Relaxed structures: Ca2ScAg3

In Ca2ScAg3, a fraction x of the Ca atoms was replaced by Mg. Every composition used one cell of 12 atoms with 4 of these sites, and the atoms and the lattice relaxed.

Ca2ScAg3 (P4/mmm), relaxed in GAM (VASP):
{"group": "P4/mmm", "cell": {"a": 3.681, "c": 11.273}, "sites": [["Ag", "1d", 0.5, 0.5, 0.5], ["Ag", "2h", 0.5, 0.5, 0.1424], ["Ca", "2g", 0, 0, 0.3217], ["Sc", "1a", 0, 0, 0]]}

Ca2ScAg3 (P4/mmm), relaxed in HSE12s (our DFT code):
{"group": "P4/mmm", "cell": {"a": 3.617, "c": 11.105}, "sites": [["Ag", "1d", 0.5, 0.5, 0.5], ["Ag", "2h", 0.5, 0.5, 0.1371], ["Ca", "2g", 0, 0, 0.3226], ["Sc", "1a", 0, 0, 0]]}

Ca3MgSc2Ag6 (I4mm), relaxed in PBEsol (our DFT code):
{"group": "I4mm", "cell": {"a": 4.93, "c": 21.145}, "sites": [["Ag", "4b", 0, 0.5, 0.0762], ["Ag", "4b", 0, 0.5, 0.2425], ["Ag", "4b", 0, 0.5, 0.4319], ["Ca", "2a", 0, 0, 0.3324], ["Ca", "2a", 0, 0, 0.6622], ["Ca", "2a", 0, 0, 0.8377], ["Mg", "2a", 0, 0, 0.1611], ["Sc", "2a", 0, 0, 0.0057], ["Sc", "2a", 0, 0, 0.4997]]}

Ca3MgSc2Ag6 (I4mm), relaxed in GAM (VASP):
{"group": "I4mm", "cell": {"a": 5.126, "c": 22.007}, "sites": [["Ag", "4b", 0, 0.5, 0.0785], ["Ag", "4b", 0, 0.5, 0.2425], ["Ag", "4b", 0, 0.5, 0.4296], ["Ca", "2a", 0, 0, 0.3326], ["Ca", "2a", 0, 0, 0.6613], ["Ca", "2a", 0, 0, 0.8394], ["Mg", "2a", 0, 0, 0.1588], ["Sc", "2a", 0, 0, 0.0069], ["Sc", "2a", 0, 0, 0.5]]}

Ca3MgSc2Ag6 (I4mm), relaxed in r2SCAN+D3(BJ)-ATM (our DFT code):
{"group": "I4mm", "cell": {"a": 4.954, "c": 21.217}, "sites": [["Ag", "4b", 0, 0.5, 0.0767], ["Ag", "4b", 0, 0.5, 0.2421], ["Ag", "4b", 0, 0.5, 0.4317], ["Ca", "2a", 0, 0, 0.3319], ["Ca", "2a", 0, 0, 0.6622], ["Ca", "2a", 0, 0, 0.8381], ["Mg", "2a", 0, 0, 0.161], ["Sc", "2a", 0, 0, 0.0062], ["Sc", "2a", 0, 0, 0.4994]]}

CaMgScAg3 (I4/mmm), relaxed in PBEsol (our DFT code):
{"group": "I4/mmm", "cell": {"a": 4.846, "c": 20.915}, "sites": [["Ag", "4d", 0, 0.5, 0.25], ["Ag", "8g", 0, 0.5, 0.0753], ["Ca", "4e", 0, 0, 0.1669], ["Mg", "4e", 0, 0, 0.3393], ["Sc", "2a", 0, 0, 0], ["Sc", "2b", 0, 0, 0.5]]}

CaMgScAg3 (I4/mmm), relaxed in GAM (VASP):
{"group": "I4/mmm", "cell": {"a": 5.024, "c": 21.608}, "sites": [["Ag", "4d", 0, 0.5, 0.25], ["Ag", "8g", 0, 0.5, 0.0783], ["Ca", "4e", 0, 0, 0.1669], ["Mg", "4e", 0, 0, 0.3401], ["Sc", "2a", 0, 0, 0], ["Sc", "2b", 0, 0, 0.5]]}

CaMgScAg3 (I4/mmm), relaxed in r2SCAN+D3(BJ)-ATM (our DFT code):
{"group": "I4/mmm", "cell": {"a": 4.873, "c": 20.932}, "sites": [["Ag", "4d", 0, 0.5, 0.25], ["Ag", "8g", 0, 0.5, 0.0759], ["Ca", "4e", 0, 0, 0.1673], ["Mg", "4e", 0, 0, 0.3399], ["Sc", "2a", 0, 0, 0], ["Sc", "2b", 0, 0, 0.5]]}

CaMgScAg3 (I4/mmm), relaxed in HSE12s (our DFT code):
{"group": "I4/mmm", "cell": {"a": 4.96, "c": 21.316}, "sites": [["Ag", "4d", 0, 0.5, 0.25], ["Ag", "8g", 0, 0.5, 0.0752], ["Ca", "4e", 0, 0, 0.1669], ["Mg", "4e", 0, 0, 0.3417], ["Sc", "2a", 0, 0, 0], ["Sc", "2b", 0, 0, 0.5]]}

CaMgScAg3 (I4/mmm), relaxed in HSE06 (our DFT code):
{"group": "I4/mmm", "cell": {"a": 4.946, "c": 21.241}, "sites": [["Ag", "4d", 0, 0.5, 0.25], ["Ag", "8g", 0, 0.5, 0.0749], ["Ca", "4e", 0, 0, 0.1668], ["Mg", "4e", 0, 0, 0.3417], ["Sc", "2a", 0, 0, 0], ["Sc", "2b", 0, 0, 0.5]]}

CaMg3Sc2Ag6 (I4mm), relaxed in PBEsol (our DFT code):
{"group": "I4mm", "cell": {"a": 4.79, "c": 20.297}, "sites": [["Ag", "4b", 0, 0.5, 0.0852], ["Ag", "4b", 0, 0.5, 0.24], ["Ag", "4b", 0, 0.5, 0.4249], ["Ca", "2a", 0, 0, 0.832], ["Mg", "2a", 0, 0, 0.1669], ["Mg", "2a", 0, 0, 0.3335], ["Mg", "2a", 0, 0, 0.6616], ["Sc", "2a", 0, 0, 0.0062], ["Sc", "2a", 0, 0, 0.4997]]}

CaMg3Sc2Ag6 (I4mm), relaxed in GAM (VASP):
{"group": "I4mm", "cell": {"a": 4.937, "c": 21.091}, "sites": [["Ag", "4b", 0, 0.5, 0.0873], ["Ag", "4b", 0, 0.5, 0.2411], ["Ag", "4b", 0, 0.5, 0.4217], ["Ca", "2a", 0, 0, 0.8319], ["Mg", "2a", 0, 0, 0.1662], ["Mg", "2a", 0, 0, 0.3334], ["Mg", "2a", 0, 0, 0.6609], ["Sc", "2a", 0, 0, 0.0073], ["Sc", "2a", 0, 0, 0.5]]}

CaMg3Sc2Ag6 (I4mm), relaxed in r2SCAN+D3(BJ)-ATM (our DFT code):
{"group": "I4mm", "cell": {"a": 4.801, "c": 20.388}, "sites": [["Ag", "4b", 0, 0.5, 0.0859], ["Ag", "4b", 0, 0.5, 0.24], ["Ag", "4b", 0, 0.5, 0.4241], ["Ca", "2a", 0, 0, 0.8318], ["Mg", "2a", 0, 0, 0.1676], ["Mg", "2a", 0, 0, 0.3331], ["Mg", "2a", 0, 0, 0.6614], ["Sc", "2a", 0, 0, 0.0066], ["Sc", "2a", 0, 0, 0.4993]]}

Mg2ScAg3 (P4/mmm), relaxed in r2SCAN (our DFT code):
{"group": "P4/mmm", "cell": {"a": 3.318, "c": 10.193}, "sites": [["Ag", "1d", 0.5, 0.5, 0.5], ["Ag", "2h", 0.5, 0.5, 0.1749], ["Mg", "2g", 0, 0, 0.3363], ["Sc", "1a", 0, 0, 0]]}

Mg2ScAg3 (P4/mmm), relaxed in PBEsol (our DFT code):
{"group": "P4/mmm", "cell": {"a": 3.294, "c": 10.118}, "sites": [["Ag", "1d", 0.5, 0.5, 0.5], ["Ag", "2h", 0.5, 0.5, 0.1735], ["Mg", "2g", 0, 0, 0.3358], ["Sc", "1a", 0, 0, 0]]}

Mg2ScAg3 (P4/mmm), relaxed in GAM (VASP):
{"group": "P4/mmm", "cell": {"a": 3.427, "c": 10.275}, "sites": [["Ag", "1d", 0.5, 0.5, 0.5], ["Ag", "2h", 0.5, 0.5, 0.1762], ["Mg", "2g", 0, 0, 0.3352], ["Sc", "1a", 0, 0, 0]]}

Mg2ScAg3 (P4/mmm), relaxed in r2SCAN+D3(BJ)-ATM (our DFT code):
{"group": "P4/mmm", "cell": {"a": 3.299, "c": 10.153}, "sites": [["Ag", "1d", 0.5, 0.5, 0.5], ["Ag", "2h", 0.5, 0.5, 0.1757], ["Mg", "2g", 0, 0, 0.3367], ["Sc", "1a", 0, 0, 0]]}

Mg2ScAg3 (P4/mmm), relaxed in HSE12s (our DFT code):
{"group": "P4/mmm", "cell": {"a": 3.37, "c": 10.169}, "sites": [["Ag", "1d", 0.5, 0.5, 0.5], ["Ag", "2h", 0.5, 0.5, 0.1733], ["Mg", "2g", 0, 0, 0.3343], ["Sc", "1a", 0, 0, 0]]}

Mg2ScAg3 (P4/mmm), relaxed in HSE06 (our DFT code):
{"group": "P4/mmm", "cell": {"a": 3.363, "c": 10.137}, "sites": [["Ag", "1d", 0.5, 0.5, 0.5], ["Ag", "2h", 0.5, 0.5, 0.1726], ["Mg", "2g", 0, 0, 0.3343], ["Sc", "1a", 0, 0, 0]]}
